Crystal record: Lu3GaO6 (R-3)

This crystal was derived from Lu3AlO6 (R-3) by replacing Al by Ga.

The geometry is from PBEsol (420 eV cutoff) under symmetry constraints. Values from the machine-learned potential SevenNet-l3i5 and r2SCAN follow a separate relaxation.

Computing times, on virtual CPUs of a shared Intel Xeon (Granite Rapids) server
Method | k-points | One run
PBEsol | 3×3×3 | 87 s on 1 CPU
r2SCAN | 3×3×3 | 59 s on 1 CPU
SevenNet-l3i5 | n/a | 1.2 s on 1 CPU
One run is the wall time to compute the 20-atom cell from scratch, at fixed geometry with those k-points, plus any analysis of its bands, orbitals and charges, which differs between methods.

The crystal is trigonal (R-3). Its primitive cell in POSCAR format:
Lu3GaO6
1.0
4.5667 2.6366 3.5079
-4.5667 2.6366 3.5079
0 -5.2732 3.5079
O Ga Lu
12 2 6
Direct
0.9295 0.08 0.6983
0.92 0.3017 0.0705
0.54 0.1987 0.4114
0.3017 0.0705 0.92
0.8013 0.5886 0.46
0.5886 0.46 0.8013
0.4114 0.54 0.1987
0.1987 0.4114 0.54
0.6983 0.9295 0.08
0.46 0.8013 0.5886
0.08 0.6983 0.9295
0.0705 0.92 0.3017
0 0 0
0.5 0.5 0.5
0.9293 0.4365 0.7458
0.5635 0.2542 0.0707
0.2542 0.0707 0.5635
0.7458 0.9293 0.4365
0.4365 0.7458 0.9293
0.0707 0.5635 0.2542

Property | PBEsol | SevenNet-l3i5 | r2SCAN
Band gap (eV) | 3.74 | n/a | 4.44
Formation energy (eV/atom) | −3.185 | −3.226 | −3.413
Volume per atom (Å³) | 12.67 | 12.92 | 12.75
Bulk modulus (GPa) | 168 | 161 | 173
Harmonic-mean electron mass (m_e) | 0.395 | n/a | 0.408

In PBEsol the gap is indirect; the valence edge is mainly O p; the conduction edge is mainly Lu s and O s.

At 0 K, PBEsol finds no imaginary vibration at the zone centre.